Relaxed structures: Mg3S2Se

In Mg3S2Se, every Mg atom was replaced by Cu or Hg. Each began in the structure of Mg3S2Se, and the atoms and the lattice relaxed within its symmetry.

Mg3S2Se (R3m), relaxed in SOGGA11-X (VASP):
{"group": "R3m", "cell": {"a": 4.084, "c": 29.866}, "sites": [["Mg", "3a", 0, 0, 0.0001], ["Mg", "3a", 0, 0, 0.225], ["Mg", "3a", 0, 0, 0.441], ["S", "3a", 0, 0, 0.0823], ["S", "3a", 0, 0, 0.3075], ["Se", "3a", 0, 0, 0.5274]]}

Hg3S2Se (R3m), relaxed in SOGGA11-X (VASP):
{"group": "R3m", "cell": {"a": 4.277, "c": 31.562}, "sites": [["Hg", "3a", 0, 0, 0.0001], ["Hg", "3a", 0, 0, 0.5583], ["Hg", "3a", 0, 0, 0.775], ["S", "3a", 0, 0, 0.6928], ["S", "3a", 0, 0, 0.9177], ["Se", "3a", 0, 0, 0.4727]]}
